Computed properties of Sn5Se4 (P21/c)

The starting structure is a calculated one from the Open Quantum Materials Database.

How was it computed?
PBEsol: plane-wave DFT (our DFT code), gave the structure

Computing times, on virtual CPUs of a shared AMD EPYC server
Method | k-points | One run
PBEsol (our DFT code) | 3×4×2 | 47 s on 1 CPU
r2SCAN (VASP) | 3×4×2 | not given
TM (VASP) | 3×4×2 | not given
HSE06 (our DFT code) | 2×3×2 | 1.7 min on 2 CPUs
One run is the wall time to compute the 18-atom cell from scratch, at fixed geometry with those k-points, plus any analysis of its bands, orbitals and charges, which differs between methods. Semilocal runs correct the energies, forces and stresses of HSE06 (our DFT code) for a coarse k-mesh, and a single run's time leaves them out.

Where are the atoms?
The crystal is monoclinic (P21/c). Its primitive cell in extended XYZ format, in Å:
18
Lattice="7.3674 0 -0.0143 0 5.6764 0 -2.5264 0 11.8687" pbc="T T T"
Se -1.437 3.593 10.167
Se 6.278 2.084 1.687
Se 5.014 0.754 7.622
Se -0.173 4.922 4.233
Se 1.273 0.357 9.961
Se 3.568 5.32 1.893
Se 2.304 3.195 7.828
Se 2.537 2.481 4.027
Sn -1.263 2.838 5.934
Sn 0 0 0
Sn 1.056 3.772 2.142
Sn 3.785 1.904 9.712
Sn 5.048 0.934 3.778
Sn -0.207 4.742 8.076
Sn 1.255 1.103 5.95
Sn 3.586 4.574 5.904
Sn 2.323 3.941 11.839
Sn 2.518 1.735 0.016

What does the calculation predict?
Property | PBEsol
Formation energy (eV/atom) | −0.316
Volume per atom (Å³) | 27.56
Bulk modulus (GPa) | 38
Shear modulus (GPa) | 18
Debye temperature from elasticity (K) | 189
Highest TO phonon at Γ (cm⁻¹) | 190

It has no band gap in PBEsol. It has none in HSE06 either. The machine-learned potential SevenNet-0 has no result, as it relaxes the parent to another structure.

What is known of its stability?
At 0 K, PBEsol finds no imaginary vibration at the zone centre.